Computed properties of HfSi2C2Sn (P3m1)

HfSi2C2Sn was derived from GeSi2C2Sn (P3m1; itself made from SiC by substitution) by replacing Ge by Hf.

How was it computed?
Structure relaxed by PBEsol in the program GPAW. Relaxed separately: the machine-learned potential MACE-MPA-0.

Computing times, on virtual CPUs of a shared server
Method | k-points | One run
PBEsol (GPAW) | 11×11×2 | 2.6 min on 8 CPUs
r2SCAN (VASP) | 11×11×2 | not given
MACE-MPA-0 | n/a | under 1 s on 1 CPU
One run is the wall time to compute the 12-atom cell from scratch, at fixed geometry with those k-points, plus any analysis of its bands, orbitals and charges, which differs between methods.

An atom moved by 0.9 Å as the cell relaxed, so its bonds may not be those that it was built with. The cell's proportions changed by 27% as it relaxed. A machine-learned potential finds that this structure, once disturbed, distorts and gains at least 209 meV per atom. The density of states is a broadened average over interpolated bands, and can be 20% or more from the value at the Fermi level itself. The formation energy's elemental references include diamond-cubic C.

What does the calculation predict?
Formation energy (eV/atom): PBEsol gives 0.410, MACE-MPA-0 gives 0.358
Volume per atom (Å³): PBEsol gives 15.64, MACE-MPA-0 gives 16.23
Density of states within 0.4 eV of E_F (states/eV per atom): PBEsol gives 0.32

It has no band gap in PBEsol.

What is known of its stability?
At 0 K, MACE-MPA-0 finds it unstable, with imaginary vibration at the zone centre (down to 70i cm⁻¹). In PBEsol it is unstable against its elements.

Where are the atoms?
data_HfSi2C2Sn
_symmetry_space_group_name_H-M 'P3m1'
_symmetry_Int_Tables_number 156
_cell_length_a 3.233
_cell_length_b 3.233
_cell_length_c 20.727
_cell_angle_alpha 90
_cell_angle_beta 90
_cell_angle_gamma 120
loop_
_atom_site_label
_atom_site_fract_x
_atom_site_fract_y
_atom_site_fract_z
C1 0 0 0.4039
C2 0.3333 0.6667 0.6713
C3 0.6667 0.3333 0.2542
C4 0.6667 0.3333 0.5217
Si1 0.3333 0.6667 0.759
Si2 0.3333 0.6667 0.2244
Si3 0 0 0.4929
Si4 0 0 0.9854
Hf1 0 0 0.8573
Hf2 0.3333 0.6667 0.0895
Sn1 0.6667 0.3333 0.3597
Sn2 0.6667 0.3333 0.6269